Relaxed structures: HfSeTe

Films of HfSeTe were cut with (001), (100) or (110) faces. Each has the bulk's composition, and bare surfaces. Indices refer to the conventional cell of the ordered crystal (I-4m2). On the cubic axes of the simpler crystal in which Se and Te aren't told apart, (001) is of the type {100}, (100) is of the type {110} and (110) is of the type {100}. The in-plane lattice was held at the bulk's, and all atoms relaxed.

HfSeTe (F-43m), relaxed in r2SCAN:
{"group": "F-43m", "cell": {"a": 11.22}, "sites": [["Hf", "16e", 0.1203, 0.1203, 0.8797], ["Se", "16e", 0.119, 0.119, 0.119], ["Te", "16e", 0.1218, 0.1218, 0.6218]]}

HfSeTe (F-43m), relaxed in PBEsol:
{"group": "F-43m", "cell": {"a": 10.982}, "sites": [["Hf", "16e", 0.1203, 0.1203, 0.3797], ["Se", "16e", 0.122, 0.122, 0.622], ["Te", "16e", 0.1186, 0.1186, 0.1186]]}

The (001) surface of HfSeTe (F-43m), 10.9 Å film, relaxed in r2SCAN:
24
Lattice="7.9337 0 0 0 7.9337 0 0 0 21.1495" pbc="T T F"
Te 2.023 0 6.125
Te 5.911 0 6.125
Se 2.189 3.967 6.487
Se 5.744 3.967 6.487
Hf 3.967 1.91 6.754
Hf 3.967 6.023 6.754
Te 0 1.908 9.101
Hf 1.995 3.967 9.133
Hf 5.939 3.967 9.133
Te 0 6.026 9.101
Se 3.967 2.079 9.299
Se 3.967 5.855 9.299
Se 1.888 0 11.85
Se 6.045 0 11.85
Hf 0 1.972 12.016
Te 2.059 3.967 12.048
Te 5.875 3.967 12.048
Hf 0 5.962 12.016
Hf 2.056 0 14.396
Hf 5.877 0 14.396
Se 0 1.777 14.662
Se 0 6.156 14.662
Te 3.967 1.944 15.024
Te 3.967 5.989 15.024

The (001) surface of HfSeTe (F-43m), 10.9 Å film, relaxed in PBEsol:
24
Lattice="7.765 0 0 0 7.765 0 0 0 21.1495" pbc="T T F"
Te 1.967 0 6.177
Te 5.798 0 6.177
Se 2.096 3.882 6.569
Se 5.669 3.882 6.569
Hf 3.882 1.93 6.881
Hf 3.882 5.835 6.881
Te 0 1.815 9.051
Te 0 5.95 9.051
Hf 1.941 3.882 9.239
Hf 5.824 3.882 9.239
Se 3.882 1.997 9.406
Se 3.882 5.768 9.406
Se 1.885 0 11.743
Se 5.88 0 11.743
Hf 0 1.941 11.91
Hf 0 5.824 11.91
Te 2.067 3.882 12.098
Te 5.698 3.882 12.098
Hf 1.953 0 14.269
Hf 5.812 0 14.269
Se 0 1.787 14.581
Se 0 5.978 14.581
Te 3.882 1.915 14.973
Te 3.882 5.85 14.973

The (100) surface of HfSeTe (F-43m), 9.7 Å film, relaxed in r2SCAN:
30
Lattice="7.9337 0 0 0 11.22 0 0 0 20.775" pbc="T T F"
Te 1.932 9.573 6.207
Te 6.002 9.573 6.207
Se 2.11 4.632 6.32
Se 5.823 4.632 6.32
Hf 2.081 7.011 7.045
Hf 5.852 7.011 7.045
Hf 3.967 4.128 8.124
Te 3.967 1.269 8.274
Hf 0 9.963 8.362
Se 0 1.357 8.482
Se 3.967 6.895 8.733
Te 0 7.009 8.776
Hf 1.93 1.322 10.387
Hf 6.003 1.322 10.387
Te 2.033 4.155 10.387
Te 5.9 4.155 10.387
Se 1.833 9.887 10.387
Se 6.101 9.887 10.387
Se 3.967 6.895 12.042
Te 0 7.009 11.999
Se 0 1.357 12.293
Hf 0 9.963 12.413
Te 3.967 1.269 12.501
Hf 3.967 4.128 12.651
Hf 2.081 7.011 13.73
Hf 5.852 7.011 13.73
Se 2.11 4.632 14.455
Se 5.823 4.632 14.455
Te 1.932 9.573 14.567
Te 6.002 9.573 14.567

The (100) surface of HfSeTe (F-43m), 9.7 Å film, relaxed in PBEsol:
30
Lattice="7.765 0 0 0 10.9833 0 0 0 20.775" pbc="T T F"
Te 1.848 9.435 6.203
Te 5.916 9.435 6.203
Se 2.049 4.503 6.346
Se 5.716 4.503 6.346
Hf 2.048 6.871 7.063
Hf 5.717 6.871 7.063
Hf 3.882 4.013 8.168
Te 3.882 1.186 8.264
Se 0 1.362 8.486
Hf 0 9.762 8.455
Te 0 6.823 8.814
Se 3.882 6.759 8.792
Hf 1.899 1.297 10.387
Hf 5.866 1.297 10.387
Te 1.96 4.107 10.387
Te 5.805 4.107 10.387
Se 1.852 9.626 10.387
Se 5.913 9.626 10.387
Te 0 6.823 11.961
Se 3.882 6.759 11.983
Se 0 1.362 12.289
Hf 0 9.762 12.32
Te 3.882 1.186 12.511
Hf 3.882 4.013 12.607
Hf 2.048 6.871 13.712
Hf 5.717 6.871 13.712
Se 2.049 4.503 14.429
Se 5.716 4.503 14.429
Te 1.848 9.435 14.572
Te 5.916 9.435 14.572

The (110) surface of HfSeTe (F-43m), 11.0 Å film, relaxed in r2SCAN:
24
Lattice="7.9337 0.0242 0 -0.0242 7.9337 0 0 0 21.1785" pbc="T T F"
Te -0.006 2.023 6.14
Te -0.018 5.91 6.14
Se 3.96 2.201 6.502
Se 3.949 5.756 6.502
Hf 1.899 3.973 6.769
Hf 6.01 3.985 6.769
Te 1.908 0.006 9.116
Te 6.026 0.018 9.116
Hf 3.961 2.007 9.148
Hf 3.949 5.951 9.148
Se 2.067 3.973 9.314
Se 5.843 3.985 9.314
Se -0.006 1.888 11.864
Se -0.018 6.046 11.864
Hf 1.972 0.006 12.031
Hf 5.961 0.018 12.031
Te 3.961 2.071 12.063
Te 3.949 5.887 12.063
Hf -0.006 2.056 14.409
Hf -0.018 5.878 14.409
Se 1.777 0.005 14.676
Se 6.156 0.019 14.676
Te 1.931 3.973 15.039
Te 5.978 3.985 15.039

The (110) surface of HfSeTe (F-43m), 11.0 Å film, relaxed in PBEsol:
24
Lattice="7.7656 0.0244 0 -0.023 7.7656 0 0 0 21.1785" pbc="T T F"
Te -0.005 1.969 6.187
Te -0.018 5.797 6.187
Se 3.877 2.108 6.584
Se 3.866 5.682 6.584
Hf 1.919 3.889 6.895
Hf 5.824 3.901 6.895
Te 1.815 0.006 9.065
Te 5.95 0.018 9.065
Hf 3.877 1.955 9.256
Hf 3.866 5.835 9.256
Se 1.985 3.889 9.421
Se 5.757 3.901 9.421
Se -0.006 1.886 11.758
Se -0.017 5.88 11.758
Hf 1.94 0.006 11.922
Hf 5.826 0.018 11.922
Te 3.876 2.08 12.113
Te 3.866 5.71 12.113
Hf -0.006 1.953 14.283
Hf -0.017 5.813 14.283
Se 1.787 0.005 14.594
Se 5.978 0.019 14.594
Te 1.902 3.888 14.991
Te 5.84 3.902 14.991
